Crystal record: CdFeTe3O8 (C2)

The starting structure is that of NiZnTe3O8 (C2), with Ni replaced by Fe, and Zn replaced by Cd.

VASP relaxed the atoms and the lattice in PBE+U, with PBE PAW potentials (O, Fe_pv, Cd, Te), a 520 eV cutoff, Gaussian smearing of 0.05 eV, U = 5.3 eV on Fe d and 5×5×2 k-points along the computed cell's own vectors. r2SCAN was run once at that geometry, with no U, from the same starting spins. The spins are collinear and spin–orbit coupling is left out, so no moment has an orbital part. An atom's moment is the part within a sphere round it, so the atoms' moments needn't add up to the cell's. In a test, such moments on V to Ni lay typically 0.2 to 0.4 μB from measured ordered moments. In a test, a search of spin orders like the one below ended with antiparallel spins for three in four known antiferromagnets, and with parallel ones for seven in eight ferromagnets.

Computing times, on virtual CPUs of a shared Intel Xeon server
Method | k-points | Work | Runs | Total CPU time
PBE+U (VASP) | 5×5×2 | 1 cell of 26 atoms, relaxed | 6 | 14 h
r2SCAN (VASP) | 5×5×2 | 1 cell of 26 atoms, fixed geometry | 1 | 4.2 h
A total includes any relaxation, mostly from another method's geometry, and further runs for band edges, spin states, other properties or references, whose cells and meshes can differ.

The PBE+U formation energy is against the pure elements, each relaxed by the same method but with no U on Fe. It includes the fitted corrections of Wang et al. (2021) that the Materials Project uses: −0.687 eV for each O and −2.256 eV for each Fe. In a test on known compounds, such values lay typically 0.05 eV per atom from measured enthalpies, and over 0.18 in one case of ten. It doesn't show whether the crystal is stable against other compounds.

The crystal is monoclinic (C2). Its 26-atom cell in JSON:
{"lattice_angstrom": [[6.5952, -2.7824, 0.1221], [6.5952, 2.7824, 0.1221], [-1.6341, 0.0, 12.0464]], "species": ["O", "O", "O", "O", "O", "O", "O", "O", "O", "O", "O", "O", "O", "O", "O", "O", "Fe", "Fe", "Cd", "Cd", "Te", "Te", "Te", "Te", "Te", "Te"], "fractional": [[0.2298, 0.2565, 0.2353], [0.7435, 0.7702, 0.7647], [0.7856, 0.7513, 0.2882], [0.2487, 0.2144, 0.7118], [0.4897, 0.6461, 0.1067], [0.3539, 0.5103, 0.8933], [0.4982, 0.351, 0.3988], [0.649, 0.5018, 0.6012], [0.5006, 0.738, 0.3942], [0.262, 0.4994, 0.6058], [0.4933, 0.2728, 0.1073], [0.7272, 0.5067, 0.8927], [0.0558, 0.334, 0.4449], [0.666, 0.9442, 0.5551], [0.9578, 0.6565, 0.0709], [0.3435, 0.0422, 0.9291], [0.465, 0.0793, 0.4006], [0.9207, 0.535, 0.5994], [0.53, 0.9244, 0.1029], [0.0756, 0.47, 0.8971], [0.8285, 0.4616, 0.3163], [0.5384, 0.1715, 0.6837], [0.1861, 0.5441, 0.1977], [0.4559, 0.8139, 0.8023], [0.3623, 0.6377, 0.5], [0.6317, 0.3683, 0.0]]}

Spin moments in μB, in the same order of atoms:
PBE+U: 0.01 −0.01 0.01 −0.01 0.00 0.00 0.02 −0.02 0.01 −0.01 0.00 0.00 0.00 0.00 0.00 0.00 3.75 −3.75 0.00 0.00 0.00 0.00 0.00 0.00 0.00 0.00
r2SCAN: 0.02 −0.02 0.02 −0.02 0.00 0.00 0.04 −0.04 0.02 −0.02 0.00 0.00 −0.01 0.01 0.00 0.00 3.64 −3.64 0.00 0.00 0.00 0.00 0.00 0.00 0.00 0.00

Net spin moment of the 26-atom cell: PBE+U gives 0.00 μB, r2SCAN gives 0.00 μB
Formation energy: PBE+U gives −1.549 eV/atom
Volume: PBE+U gives 17.05 Å³ per atom

In PBE+U the state given has antiparallel spins that cancel, and a gap at the computed k-points. Its spins started with sizes of 5 μB on Fe. The crystal was first relaxed from a start with parallel spins, and one other pattern of signs was then tried at that geometry. That lay 3 meV per atom of Fe below the first state, so it was relaxed in its turn and is the one given. The first had parallel spins, with a net moment of 8.00 μB for this cell. So small a difference leaves the true order open. The relaxation kept the symmetry of the atoms and their starting spins. Any distortions of under 0.02 Å were then averaged out.